Relaxed structures: La2O3

Hydrostatic pressure was applied to La2O3. The atoms and the lattice relaxed at each pressure.

La2O3 (P-3m1), relaxed in PBEsol+D3(BJ) (GPAW):
{"group": "P-3m1", "cell": {"a": 3.894, "c": 5.944}, "sites": [["La", "2d", "1/3", "2/3", 0.2432], ["O", "1a", 0, 0, 0], ["O", "2d", "1/3", "2/3", 0.6474]]}

La2O3 (P-3m1), at 2.5 GPa, relaxed in PBEsol (VASP):
{"group": "P-3m1", "cell": {"a": 3.891, "c": 5.955}, "sites": [["La", "2d", "1/3", "2/3", 0.2436], ["O", "1a", 0, 0, 0], ["O", "2d", "1/3", "2/3", 0.6472]]}

La2O3 (P-3m1), at 2.5 GPa, relaxed in PBEsol+D3(BJ) (GPAW):
{"group": "P-3m1", "cell": {"a": 3.882, "c": 5.862}, "sites": [["La", "2d", "1/3", "2/3", 0.2415], ["O", "1a", 0, 0, 0], ["O", "2d", "1/3", "2/3", 0.6487]]}

La2O3 (P-3m1), at 5 GPa, relaxed in PBEsol (VASP):
{"group": "P-3m1", "cell": {"a": 3.879, "c": 5.877}, "sites": [["La", "2d", "1/3", "2/3", 0.242], ["O", "1a", 0, 0, 0], ["O", "2d", "1/3", "2/3", 0.6483]]}

La2O3 (P-3m1), at 5 GPa, relaxed in PBEsol+D3(BJ) (GPAW):
{"group": "P-3m1", "cell": {"a": 3.873, "c": 5.784}, "sites": [["La", "2d", "1/3", "2/3", 0.2398], ["O", "1a", 0, 0, 0], ["O", "2d", "1/3", "2/3", 0.6501]]}

La2O3 (P-3m1), at 7.5 GPa, relaxed in PBEsol (VASP):
{"group": "P-3m1", "cell": {"a": 3.869, "c": 5.802}, "sites": [["La", "2d", "1/3", "2/3", 0.2404], ["O", "1a", 0, 0, 0], ["O", "2d", "1/3", "2/3", 0.6495]]}

La2O3 (P-3m1), at 7.5 GPa, relaxed in PBEsol+D3(BJ) (GPAW):
{"group": "P-3m1", "cell": {"a": 3.864, "c": 5.709}, "sites": [["La", "2d", "1/3", "2/3", 0.2382], ["O", "1a", 0, 0, 0], ["O", "2d", "1/3", "2/3", 0.6514]]}

La2O3 (P-3m1), at 10 GPa, relaxed in PBEsol (VASP):
{"group": "P-3m1", "cell": {"a": 3.861, "c": 5.728}, "sites": [["La", "2d", "1/3", "2/3", 0.2388], ["O", "1a", 0, 0, 0], ["O", "2d", "1/3", "2/3", 0.6509]]}

La2O3 (P-3m1), at 10 GPa, relaxed in PBEsol+D3(BJ) (GPAW):
{"group": "P-3m1", "cell": {"a": 3.857, "c": 5.637}, "sites": [["La", "2d", "1/3", "2/3", 0.2366], ["O", "1a", 0, 0, 0], ["O", "2d", "1/3", "2/3", 0.6529]]}
